Relaxed structures: CdAlGaS4

Biaxial strain was applied to CdAlGaS4 in the (110) plane. Positive strain is tensile. Indices refer to the conventional cell of the ordered crystal (I-4). The atoms and the rest of the lattice relaxed, so that the only stress is the imposed one.

CdAlGaS4 (I-4), relaxed in PBEsol (GPAW) (doubtful):
{"group": "I-4", "cell": {"a": 5.532, "c": 10.158}, "sites": [["Al", "2d", 0, 0.5, 0.75], ["Cd", "2a", 0, 0, 0], ["Ga", "2b", 0, 0, 0.5], ["S", "8g", 0.2327, 0.7664, 0.3614]]}

CdAlGaS4 (I-4), relaxed in rev-vdW-DF2 (CP2K):
{"group": "I-4", "cell": {"a": 5.576, "c": 10.193}, "sites": [["Al", "2d", 0, 0.5, 0.75], ["Cd", "2a", 0, 0, 0], ["Ga", "2b", 0, 0, 0.5], ["S", "8g", 0.2307, 0.2312, 0.6397]]}

CdAlGaS4 (I-4), -1% biaxial strain in the (110) plane, relaxed in PBEsol (GPAW) (doubtful):
{"group": "C2", "cell": {"a": 7.746, "b": 10.056, "c": 5.521, "beta": 134.48}, "sites": [["Al", "2b", 0, 0.2495, 0.5], ["Cd", "2a", 0, 0.9981, 0], ["Ga", "2a", 0, 0.4997, 0], ["S", "4c", 0.233, 0.6403, 0.9985], ["S", "4c", 0.2356, 0.3611, 0.4654]]}

CdAlGaS4 (I-4), -1% biaxial strain in the (110) plane, relaxed in rev-vdW-DF2 (CP2K):
{"group": "C2", "cell": {"a": 7.81, "b": 10.087, "c": 5.569, "beta": 134.48}, "sites": [["Al", "2b", 0, 0.2505, 0.5], ["Cd", "2a", 0, 0.001, 0], ["Ga", "2a", 0, 0.5013, 0], ["S", "4c", 0.229, 0.6398, 0.462], ["S", "4c", 0.2306, 0.3587, 0.9994]]}

CdAlGaS4 (I-4), -2% biaxial strain in the (110) plane, relaxed in PBEsol (GPAW) (doubtful):
{"group": "C2", "cell": {"a": 7.667, "b": 9.955, "c": 5.511, "beta": 133.94}, "sites": [["Al", "2b", 0, 0.2489, 0.5], ["Cd", "2a", 0, 0.9958, 0], ["Ga", "2a", 0, 0.4994, 0], ["S", "4c", 0.2336, 0.642, 0.9984], ["S", "4c", 0.2377, 0.3609, 0.4646]]}

CdAlGaS4 (I-4), -2% biaxial strain in the (110) plane, relaxed in rev-vdW-DF2 (CP2K):
{"group": "C2", "cell": {"a": 7.731, "b": 9.985, "c": 5.565, "beta": 133.96}, "sites": [["Al", "2b", 0, 0.2489, 0.5], ["Cd", "2a", 0, 0.9967, 0], ["Ga", "2a", 0, 0.4983, 0], ["S", "4c", 0.2321, 0.6429, 0.001], ["S", "4c", 0.2348, 0.3602, 0.461]]}

CdAlGaS4 (I-4), -3% biaxial strain in the (110) plane, relaxed in PBEsol (GPAW) (doubtful):
{"group": "C2", "cell": {"a": 7.589, "b": 9.853, "c": 5.505, "beta": 133.39}, "sites": [["Al", "2b", 0, 0.2481, 0.5], ["Cd", "2a", 0, 0.9937, 0], ["Ga", "2a", 0, 0.4989, 0], ["S", "4c", 0.2343, 0.6437, 0.9984], ["S", "4c", 0.2396, 0.3609, 0.4638]]}

CdAlGaS4 (I-4), -3% biaxial strain in the (110) plane, relaxed in rev-vdW-DF2 (CP2K):
{"group": "C2", "cell": {"a": 7.652, "b": 9.884, "c": 5.563, "beta": 133.41}, "sites": [["Al", "2b", 0, 0.2482, 0.5], ["Cd", "2a", 0, 0.9942, 0], ["Ga", "2a", 0, 0.4982, 0], ["S", "4c", 0.2332, 0.6445, 0.0017], ["S", "4c", 0.2364, 0.3602, 0.4599]]}

CdAlGaS4 (I-4), -3% biaxial strain in the (110) plane, other dimensions held, relaxed in PBEsol (GPAW) (doubtful):
{"group": "C2", "cell": {"a": 7.589, "b": 9.853, "c": 5.45, "beta": 134.13}, "sites": [["Al", "2b", 0, 0.2489, 0.5], ["Cd", "2a", 0, 0.9964, 0], ["Ga", "2a", 0, 0.4993, 0], ["S", "4c", 0.2291, 0.6439, 0.9892], ["S", "4c", 0.2422, 0.3588, 0.4656]]}

CdAlGaS4 (I-4), -3% biaxial strain in the (110) plane, other dimensions held, relaxed in rev-vdW-DF2 (CP2K):
{"group": "C2", "cell": {"a": 7.652, "b": 9.884, "c": 5.495, "beta": 134.13}, "sites": [["Al", "2b", 0, 0.249, 0.5], ["Cd", "2a", 0, 0.9965, 0], ["Ga", "2a", 0, 0.4991, 0], ["S", "4c", 0.2281, 0.6446, 0.992], ["S", "4c", 0.2386, 0.3581, 0.4612]]}
